Relaxed structures: GeSi2

Films of GeSi2 with (11-20) faces were cut to different thicknesses. Hydrogen caps every broken bond. Indices refer to the conventional cell of the ordered crystal (P-3m1). On the cubic axes of the simpler crystal in which Si and Ge aren't told apart, (11-20) is of the type {110}. The in-plane lattice was held at the bulk's, and all atoms relaxed.

The (11-20) surface of GeSi2 (P-3m1), 3.9 Å film, hydrogen-capped, relaxed in PBEsol (GPAW):
24
Lattice="9.5407 0 0 0 6.7623 0 0 0 17.4918" pbc="T T F"
H 3.052 2.628 6.52
H 6.488 4.134 6.52
H 6.298 0.413 6.558
H 0.143 1.809 6.577
H 9.397 4.954 6.577
H 3.243 6.349 6.558
Si 6.811 1.138 7.777
Si 9.152 1.109 7.804
Ge 3.553 3.386 7.791
Ge 5.988 3.377 7.791
Si 2.73 5.624 7.777
Si 0.388 5.653 7.804
Ge 3.553 0.005 9.701
Si 2.73 2.243 9.714
Si 0.388 2.272 9.688
Si 6.811 4.519 9.714
Si 9.152 4.49 9.688
Ge 5.988 6.758 9.701
H 9.397 1.572 10.915
H 3.243 2.968 10.933
H 6.298 3.795 10.933
H 0.143 5.19 10.915
H 6.488 0.753 10.972
H 3.052 6.01 10.972

The (11-20) surface of GeSi2 (P-3m1), 5.8 Å film, hydrogen-capped, relaxed in PBEsol (GPAW):
30
Lattice="9.5407 0 0 0 6.7623 0 0 0 19.4393" pbc="T T F"
H 3.049 2.629 6.51
H 6.491 4.134 6.51
H 6.307 0.406 6.551
H 0.151 1.805 6.589
H 9.39 4.957 6.589
H 3.234 6.356 6.551
Si 6.812 1.134 7.773
Si 9.154 1.111 7.818
Ge 3.551 3.388 7.782
Ge 5.989 3.375 7.782
Si 2.729 5.628 7.773
Si 0.387 5.651 7.818
Ge 5.998 0.007 9.72
Si 0.384 2.262 9.72
Si 2.736 2.25 9.72
Si 6.805 4.512 9.72
Si 9.156 4.501 9.72
Ge 3.542 6.755 9.72
Si 9.154 1.111 11.621
Si 0.387 5.651 11.621
Si 6.812 1.134 11.666
Ge 3.551 3.388 11.657
Ge 5.989 3.375 11.657
Si 2.729 5.628 11.666
H 6.307 0.406 12.888
H 0.151 1.805 12.85
H 3.049 2.629 12.929
H 6.491 4.134 12.929
H 9.39 4.957 12.85
H 3.234 6.356 12.888

The (11-20) surface of GeSi2 (P-3m1), 7.8 Å film, hydrogen-capped, relaxed in PBEsol (GPAW):
36
Lattice="9.5407 0 0 0 6.7623 0 0 0 21.3867" pbc="T T F"
H 6.318 0.405 6.542
H 3.049 2.626 6.503
H 6.491 4.137 6.503
H 3.223 6.357 6.542
H 0.165 1.806 6.601
H 9.376 4.956 6.601
Si 6.816 1.136 7.766
Si 9.157 1.112 7.827
Ge 3.551 3.388 7.774
Ge 5.99 3.374 7.774
Si 0.383 5.65 7.827
Si 2.725 5.626 7.766
Ge 5.999 0.007 9.713
Si 0.385 2.26 9.734
Si 2.737 2.253 9.716
Si 6.804 4.509 9.716
Si 9.156 4.502 9.734
Ge 3.542 6.756 9.713
Si 6.804 1.128 11.671
Si 9.156 1.121 11.652
Ge 3.542 3.375 11.674
Ge 5.999 3.388 11.674
Si 0.385 5.641 11.652
Si 2.737 5.634 11.671
Ge 3.551 0.007 13.613
Si 2.725 2.245 13.621
Si 0.383 2.269 13.56
Si 6.816 4.517 13.621
Si 9.157 4.494 13.56
Ge 5.99 6.755 13.613
H 9.376 1.575 14.785
H 3.223 2.976 14.845
H 6.318 3.787 14.845
H 0.165 5.187 14.785
H 6.491 0.756 14.884
H 3.049 6.007 14.884
